Crystal record: ScTiTaO6 (P-31c)

This crystal was built from LaTiTaO6 (P-31c) by replacing La by Sc.

How was it computed?
We optimised the atoms and lattice with plane-wave HSE06 in VASP, keeping the symmetry. We then ran the hybrid MN15 (VASP) on the result. For comparison we relaxed it with r2SCAN (VASP) and the machine-learned potential SevenNet-0.

Computing times, on virtual CPUs of a shared Intel Xeon server
Method | k-points | One run
HSE06 (VASP) | 4×4×2 | 17 min on 16 CPUs
r2SCAN (VASP) | 5×5×2 | 6.5 min on 1 CPU
MN15 (VASP) | 3×3×1 | 6.9 min on 4 CPUs
HSE06+BSE (VASP) | 5×5×2 | 11 min on 16 CPUs
SevenNet-0 | n/a | under 1 s on 1 CPU
One run is the wall time to compute the 18-atom cell from scratch, at fixed geometry with those k-points, plus any analysis of its bands, orbitals and charges, which differs between methods. Semilocal runs correct the energies, forces and stresses of HSE06 (VASP) for a coarse k-mesh, and a single run's time leaves them out. The time of a method with +BSE in its name includes its semilocal bands and screening, but not the run whose gap it borrows.

The MN15 k-mesh misses a band edge, which was reached by a step of 0.09 eV along the r2SCAN bands. MN15 is a global hybrid meta-GGA of the Minnesota family, with many parameters that were fitted to molecules. MN15 typically makes a semiconductor's gap 1.1 eV too wide. The HSE06 k-mesh is coarse, which can put its gap about 0.1 eV off.

What does the calculation predict?
Property | Method and value
Band gap (eV) | HSE06 gives 4.66, r2SCAN gives 3.41, MN15 gives 6.55
Formation energy (eV/atom) | HSE06 gives −3.276, r2SCAN gives −3.405, SevenNet-0 gives −3.141
Volume per atom (Å³) | HSE06 gives 11.39, r2SCAN gives 11.45, SevenNet-0 gives 11.65
Bulk modulus (GPa) | SevenNet-0 gives 162
Harmonic-mean hole mass (m_e) | r2SCAN gives 1.20
Shear modulus (GPa) | SevenNet-0 gives 74
Debye temperature from elasticity (K) | SevenNet-0 gives 522
Highest TO phonon at Γ (cm⁻¹) | SevenNet-0 gives 711

In HSE06 the gap is indirect; the valence edge is mainly O p. Excitons were added by the Bethe-Salpeter equation (HSE06+BSE, in VASP), on PBEsol bands moved rigidly to the gap of HSE06. In tests, such excitons' binding energies lay up to 35% above those of published calculations. The ions are held still. In a polar crystal their screening weakens the real binding, at times severalfold if it is well under 1 eV. The equation's k-mesh and limited bands can put its refractive index 5% off, or 10% near the absorption edge. HSE06's gap is often 1 to 3 eV too narrow in a wide-gap crystal, and about 1 eV in a thin film, which puts the excitons too low by as much, and an index up to 15% too high. In HSE06+BSE, the lowest direct exciton's binding energy is 0.63 eV, the lowest bright exciton's energy is 4.20 eV and the mean refractive index at 589 nm is 2.42. The binding energy counts from the smallest direct gap, and that exciton is bright.

What is known of its stability?
At 0 K, PBEsol in the program VASP finds it unstable, with imaginary vibration at the zone centre (down to 29i cm⁻¹).

Where are the atoms?
Trigonal, P-31c (No. 163), with a = 5.095 Å, c = 9.117 Å
O 12i (0.0037, 0.3499, 0.135)
Ti 2c (1/3, 2/3, 1/4)
Sc 2b (0, 0, 0)
Ta 2d (2/3, 1/3, 1/4)

Sc has 6 O at 2.16 Å; Ta has 6 O at 1.98 Å; Ti has 6 O at 1.95 Å.